Orthorhombic MgHg2Zn2Te5 from first principles

MgHg2Zn2Te5 was built from MgHg2Zn2Te5 (I-4m2; itself made from MgHg4Te5 by substitution) by rearranging the Mg and Zn atoms into a pattern of space group C222.

How was it computed?
VASP relaxed the cell in HSE06, with PBE PAW potentials (Mg, Zn, Te_GW, Hg), a 450 eV cutoff, Gaussian smearing of 0.02 eV, 25% exact exchange screened at 0.2 1/Å, and energies, forces and stresses corrected to twice the k-points along each axis by r2SCAN's change. A copy was also relaxed with r2SCAN (VASP).

Computing times, on virtual CPUs of a shared Intel Xeon server
Method | k-points | One run
HSE06 (VASP) | 2×2×2 | 7.4 min on 16 CPUs
r2SCAN (VASP) | 3×3×3 | 5.3 min on 8 CPUs
LAK (VASP) | 3×3×3 | 63 min on 2 CPUs
M06-HF (VASP) | 2×2×2 | 11 min on 16 CPUs
One run is the wall time to compute the 20-atom cell from scratch, at fixed geometry with those k-points, plus any analysis of its bands, orbitals and charges, which differs between methods. Semilocal runs correct the energies, forces and stresses of HSE06 (VASP) for a coarse k-mesh, and a single run's time leaves them out.

Spin-orbit coupling is left out of the properties listed below, though the crystal holds Hg and Te. The HSE06 k-mesh is coarse, which can put its gap about 0.1 eV off.

Where are the atoms?
The crystal is orthorhombic (C222). Its primitive cell in POSCAR format:
MgHg2Zn2Te5
1.0
-4.511 4.511 0
-4.5075 -4.5075 0
2.2537 2.2537 15.9342
Zn Mg Te Hg
4 2 10 4
Direct
0 0.5 0
0.5 0 0
0 0.9059 0.8118
0 0.0941 0.1882
0.5 0.4042 0.8084
0.5 0.5958 0.1916
0.7453 0 0.5
0.2547 0.5 0.5
0.761 0.3855 0.2863
0.239 0.9008 0.2863
0.7553 0.8018 0.0926
0.2447 0.2907 0.0926
0.7553 0.1982 0.9074
0.2447 0.7093 0.9074
0.761 0.6145 0.7137
0.239 0.0992 0.7137
0 0.3022 0.6045
0.5 0.8043 0.6087
0.5 0.1957 0.3913
0 0.6978 0.3955

What is known of its stability?
At 0 K, the machine-learned potential PET-OMat-S finds no imaginary vibration in a supercell of 80 atoms.

What does the calculation predict?
Band gap (eV): HSE06 gives 1.14, r2SCAN gives 0.75
Formation energy (eV/atom): HSE06 gives −0.549, r2SCAN gives −0.498
Volume per atom (Å³): HSE06 gives 32.40, r2SCAN gives 32.29

In HSE06 the gap is direct in this ordered cell; the valence edge is mainly Te p; the conduction edge is mainly Te s and Hg s. M06-HF typically makes a semiconductor's gap 4.5 eV too wide. The hybrid M06-HF in the program VASP disagrees on the band gap, giving 5.81 eV. PBEsol in the program VASP disagrees on the band gap, giving 0.35 eV.